Relaxed structures: BeCdHgS3

In BeCdHgS3, a fraction x of the Hg atoms was replaced by Zn. Every composition used one cell of 12 atoms with 2 of these sites, and the atoms and the lattice relaxed.

BeCdHgS3 (Cm), relaxed in HSE06:
{"group": "Cm", "cell": {"a": 6.774, "b": 3.911, "c": 9.829, "beta": 90.01}, "sites": [["Be", "2a", 0, 0, 0.996], ["Cd", "2a", 0.3334, 0, 0.3124], ["Hg", "2a", 0.1666, 0.5, 0.6749], ["S", "2a", 0.1667, 0.5, 0.4222], ["S", "2a", 0.3334, 0, 0.0567], ["S", "2a", 0.5, 0.5, 0.7878]]}

BeCdHgS3 (Cm), relaxed in PBEsol:
{"group": "Cm", "cell": {"a": 6.708, "b": 3.875, "c": 9.77, "beta": 90.02}, "sites": [["Be", "2a", 0, 0, 0.9979], ["Cd", "2a", 0.1668, 0.5, 0.3115], ["Hg", "2a", 0.3331, 0, 0.6738], ["S", "2a", 0.1668, 0.5, 0.0564], ["S", "2a", 0.3335, 0, 0.4218], ["S", "2a", 0.4998, 0.5, 0.7886]]}

BeCdHgS3 (Cm), relaxed in r2SCAN:
{"group": "Cm", "cell": {"a": 6.758, "b": 3.903, "c": 9.873, "beta": 90.02}, "sites": [["Be", "2a", 0, 0, 0.9964], ["Cd", "2a", 0.1668, 0.5, 0.3116], ["Hg", "2a", 0.3331, 0, 0.6733], ["S", "2a", 0.1667, 0.5, 0.0574], ["S", "2a", 0.3335, 0, 0.4222], ["S", "2a", 0.4999, 0.5, 0.7891]]}

Be2Cd2ZnHgS6 (Cm), relaxed in PBEsol:
{"group": "Cm", "cell": {"a": 20.263, "b": 3.807, "c": 6.62, "beta": 109.01}, "sites": [["Be", "2a", 0.4965, 0.5, 0.9991], ["Be", "2a", 0.4966, 0, 0.4962], ["Cd", "2a", 0.1566, 0.5, 0.3098], ["Cd", "2a", 0.158, 0, 0.8366], ["Hg", "2a", 0.3354, 0, 0.6648], ["S", "2a", 0.0269, 0, 0.6963], ["S", "2a", 0.0272, 0.5, 0.1923], ["S", "2a", 0.2077, 0, 0.5429], ["S", "2a", 0.2229, 0.5, 0.0545], ["S", "2a", 0.3884, 0, 0.373], ["S", "2a", 0.3899, 0.5, 0.9061], ["Zn", "2a", 0.3437, 0.5, 0.1783]]}

BeCdZnS3 (Cm), relaxed in HSE06:
{"group": "Cm", "cell": {"a": 6.566, "b": 3.791, "c": 9.503, "beta": 90.0}, "sites": [["Be", "2a", 0.5, 0.5, 0.0124], ["Cd", "2a", 0.3334, 0, 0.6827], ["S", "2a", 0.1667, 0.5, 0.5606], ["S", "2a", 0.3333, 0, 0.9473], ["S", "2a", 0.5, 0.5, 0.2302], ["Zn", "2a", 0.1666, 0.5, 0.3169]]}

BeCdZnS3 (Cm), relaxed in PBEsol:
{"group": "Cm", "cell": {"a": 6.498, "b": 3.753, "c": 9.422, "beta": 90.02}, "sites": [["Be", "2a", 0, 0, 0.9886], ["Cd", "2a", 0.1667, 0.5, 0.3167], ["S", "2a", 0.1667, 0.5, 0.0524], ["S", "2a", 0.3333, 0, 0.4403], ["S", "2a", 0.5, 0.5, 0.7689], ["Zn", "2a", 0.3333, 0, 0.683]]}

BeCdZnS3 (Cm), relaxed in r2SCAN:
{"group": "Cm", "cell": {"a": 6.545, "b": 3.78, "c": 9.499, "beta": 90.01}, "sites": [["Be", "2a", 0, 0, 0.9872], ["Cd", "2a", 0.1667, 0.5, 0.3172], ["S", "2a", 0.1667, 0.5, 0.0528], ["S", "2a", 0.3333, 0, 0.4411], ["S", "2a", 0.5, 0.5, 0.7687], ["Zn", "2a", 0.3333, 0, 0.683]]}
